Tetragonal Rb2Cd2H4ClF from first principles

This crystal was built from RbMgH2F (P4/mmm) by replacing 50% of the F by Cl in an ordered pattern, then replacing Mg by Cd.

Method
Our DFT code relaxed the cell in r2SCAN, with our DFT code's soft PAW datasets, plane waves to 500 eV, Gaussian smearing of 0.1 eV. A copy was also relaxed with PBEsol (VASP) and the machine-learned potential PET-MAD-S 1.6.

Computing times, on virtual CPUs of a shared AMD EPYC server
Method | k-points | One run
r2SCAN (our DFT code) | 7×7×7 | 52 s on 1 CPU
r2SCAN (VASP) | 7×7×7 | not given
PBEsol (VASP) | 7×7×7 | not given
r2SCAN+SOC (our DFT code) | 7×7×7 | 72 s on 4 CPUs
HSE06 (VASP) | 6×6×6 | not given
PET-MAD-S 1.6 | n/a | under 1 s on 1 CPU
One run is the wall time to compute the 10-atom cell from scratch, at fixed geometry with those k-points, plus any analysis of its bands, orbitals and charges, which differs between methods. HSE06 (VASP) takes its exact exchange from every second k-point along each axis.

A machine-learned potential finds that this structure, once disturbed, distorts and gains at least 71 meV per atom. The density of states is a broadened average over interpolated bands, and can be 20% or more from the value at the Fermi level itself.

Structure
The crystal is tetragonal, I4/mmm (No. 139), with a = 5.885 Å, c = 10.291 Å. Its sites are H 8f (1/4, 1/4, 1/4); Cl 2a (0, 0, 0); F 2b (0, 0, 1/2); Cd 4e (0, 0, 0.2641); Rb 4c (0, 1/2, 0).

Properties
Property | Method and value
Formation energy (eV/atom) | r2SCAN gives −0.767, PBEsol gives −0.663, PET-MAD-S 1.6 gives −0.791
Volume per atom (Å³) | r2SCAN gives 17.82, PBEsol gives 17.47, PET-MAD-S 1.6 gives 17.70
Bulk modulus (GPa) | PET-MAD-S 1.6 gives 40
Density of states at E_F (states/eV per atom) | r2SCAN gives 0.06, PBEsol gives 0.07
Shear modulus (GPa) | PET-MAD-S 1.6 gives 21
Debye temperature from elasticity (K) | PET-MAD-S 1.6 gives 283

It has no band gap in r2SCAN, and the states at the Fermi level are mainly H s and Cd s.

Stability
At 0 K, rVV10 in our DFT code finds it unstable, with imaginary vibration at the zone centre (down to 1384i cm⁻¹).